Trigonal Pb4SiGe3 from first principles

This crystal was modelled from Sn4SiGe3 (R3m; itself made from Ge by substitution) by replacing Sn by Pb.

r2SCAN: meta-GGA DFT (VASP), gave the structure
HSE06: hybrid DFT (VASP), at the r2SCAN geometry
PBEsol: plane-wave DFT (VASP), relaxed for itself
SevenNet-l3i5: machine-learned potential, relaxed for itself

Computing times, on virtual CPUs of a shared Intel Xeon server
Method | k-points | One run
r2SCAN (VASP) | 9×9×9 | 3.7 min on 8 CPUs
PBEsol (VASP) | 9×9×9 | 3.4 min on 4 CPUs
SCAN (VASP) | 9×9×9 | 5.7 min on 4 CPUs
MS1 (VASP) | 9×9×9 | 4 min on 8 CPUs
HSE06 (VASP) | 8×8×8 | 2.8 h on 16 CPUs
SevenNet-l3i5 | n/a | under 1 s on 1 CPU
One run is the wall time to compute the 8-atom cell from scratch, at fixed geometry with those k-points, plus any analysis of its bands, orbitals and charges, which differs between methods. HSE06 (VASP) takes its exact exchange from every second k-point along each axis.

The cell's proportions changed by 34% as it relaxed. A machine-learned potential finds that this structure, once disturbed, distorts and gains at least 87 meV per atom. HSE06 tends to make a metal's bands too wide and its moments too large, so a GGA is often nearer to measurement. The density of states is a broadened average over interpolated bands, and can be 20% or more from the value at the Fermi level itself.

The crystal is trigonal (R3m). Its primitive cell in extended XYZ format, in Å:
8
Lattice="3.9891 0 0 -1.9946 -3.4547 0 0 2.3031 -17.4677" pbc="T T T"
Si 1.995 -1.152 -1.423
Ge 0 0 -0.662
Ge 0 -2.303 -5.458
Ge 0 -2.303 -7.85
Pb 1.995 -1.152 -4.115
Pb 0 0 -9.361
Pb 0 0 -12.619
Pb 1.995 -1.152 -15.283

At 0 K, SevenNet-l3i5 finds a vibration that is very soft or unstable. In r2SCAN it is unstable against its elements.

Formation energy (eV/atom): r2SCAN gives 0.309, PBEsol gives 0.331, SevenNet-l3i5 gives 0.225
Volume per atom (Å³): r2SCAN gives 30.09, PBEsol gives 29.35, SevenNet-l3i5 gives 31.82
Bulk modulus (GPa): SevenNet-l3i5 gives 45
Density of states at E_F (states/eV per atom): r2SCAN gives 0.36, HSE06 gives 0.28, PBEsol gives 0.39

It has no band gap in r2SCAN, and the states at the Fermi level are mainly Pb p and Ge p. It has none in HSE06 either. TM in the program VASP has no result, as its relaxation didn't settle in 14 steps.